MgYZn4 (P6/mmm)

The starting structure is a calculated one from the Alexandria database (agm005779940).

The geometry is from r2SCAN (our DFT code, 500 eV cutoff) under symmetry constraints. Values from the hybrid HSE06 (our DFT code) follow a separate relaxation.

Computing times, on virtual CPUs of a shared AMD EPYC server
Method | k-points | One run
r2SCAN (our DFT code) | 10×10×6 | 38 s on 1 CPU
MS2 (GPAW) | 10×10×6 | not given
HISS (our DFT code) | 8×8×5 | 42 s on 4 CPUs
HSE06 (our DFT code) | 8×8×5 | 39 s on 4 CPUs
One run is the wall time to compute the 6-atom cell from scratch, at fixed geometry with those k-points, plus any analysis of its bands, orbitals and charges, which differs between methods.

The plasma energy is the unscreened one, from the bands' slopes on the Fermi surface, which was sampled on a fine grid of its own, and not on the k-mesh. It is not the plasmon's energy, which is shifted by transitions between bands. Among metals that have been measured, Drude fits to optical data mostly come within 10% of such values for simple and noble metals. They are up to about 40% lower for transition metals and their compounds, and lower still for strongly correlated ones. The mean over directions is a root mean square. The product ρλ of resistivity and mean free path follows from the Fermi surface alone, which was sampled on a fine grid of its own, and not on the k-mesh. It assumes one mean free path λ for all electrons, and gives neither ρ nor λ by itself. The smaller it is, the less resistivity a thin film's or wire's surfaces add. As a guide to real films it is rough: among metals that have been measured, fits to resistivity against thickness match it for some, and are larger for most, at times tenfold. The mean over directions is a harmonic one. HSE06 tends to make a metal's bands too wide and its moments too large, so a GGA is often nearer to measurement.

The crystal is hexagonal (P6/mmm). Its primitive cell in POSCAR format:
MgYZn4
1.0
4.3093 0 0
-2.1546 3.732 0
0 0 6.7792
Mg Zn Y
1 4 1
Direct
0 0 0.5
0.3333 0.6667 0.2818
0.6667 0.3333 0.7182
0.6667 0.3333 0.2818
0.3333 0.6667 0.7182
0 0 0

Property | Method and value
Formation energy (eV/atom) | r2SCAN gives −0.330, HSE06 gives −0.303
Volume per atom (Å³) | r2SCAN gives 18.17, HSE06 gives 18.75
Drude plasma energy (mean over directions), in eV | r2SCAN gives 5.86
Resistivity times mean free path, ρλ (mean over directions), in 10⁻¹⁶ Ω m² | r2SCAN gives 10.5

It has no band gap in r2SCAN, and the states at the Fermi level are mainly Y d and Zn p. It has none in HISS or HSE06 either.

At 0 K, PBEsol in the program VASP finds no imaginary vibration at the zone centre.